Relaxed structures: Co3Ge2Se2

A uniaxial stress strained Co3Ge2Se2 along [0001]. Positive strain is tensile. Indices refer to the conventional cell of the ordered crystal (R-3m). The atoms and the rest of the lattice relaxed, so that the only stress is the imposed one.

Co3Ge2Se2 (R-3m), -2.4% uniaxial strain along [0001], relaxed in PBEsol (VASP):
{"group": "R-3m", "cell": {"a": 5.179, "c": 12.759}, "sites": [["Co", "9d", 0, 0.5, 0.5], ["Ge", "3a", 0, 0, 0], ["Ge", "3b", 0, 0, 0.5], ["Se", "6c", 0, 0, 0.2961]]}

Co3Ge2Se2 (R-3m), -1.2% uniaxial strain along [0001], relaxed in PBEsol (VASP):
{"group": "R-3m", "cell": {"a": 5.16, "c": 12.916}, "sites": [["Co", "9d", 0, 0.5, 0.5], ["Ge", "3a", 0, 0, 0], ["Ge", "3b", 0, 0, 0.5], ["Se", "6c", 0, 0, 0.2956]]}

Co3Ge2Se2 (R-3m), +1.2% uniaxial strain along [0001], relaxed in PBEsol (VASP):
{"group": "R-3m", "cell": {"a": 5.126, "c": 13.23}, "sites": [["Co", "9d", 0, 0.5, 0.5], ["Ge", "3a", 0, 0, 0], ["Ge", "3b", 0, 0, 0.5], ["Se", "6c", 0, 0, 0.2945]]}

Co3Ge2Se2 (R-3m), +2.4% uniaxial strain along [0001], relaxed in PBEsol (VASP):
{"group": "R-3m", "cell": {"a": 5.11, "c": 13.387}, "sites": [["Co", "9d", 0, 0.5, 0.5], ["Ge", "3a", 0, 0, 0], ["Ge", "3b", 0, 0, 0.5], ["Se", "6c", 0, 0, 0.2939]]}

Co3Ge2Se2 (R-3m), +2.4% uniaxial strain along [0001], other dimensions held, relaxed in PBEsol (VASP):
{"group": "R-3m", "cell": {"a": 5.142, "c": 13.387}, "sites": [["Co", "9d", 0, 0.5, 0.5], ["Ge", "3a", 0, 0, 0], ["Ge", "3b", 0, 0, 0.5], ["Se", "6c", 0, 0, 0.2935]]}
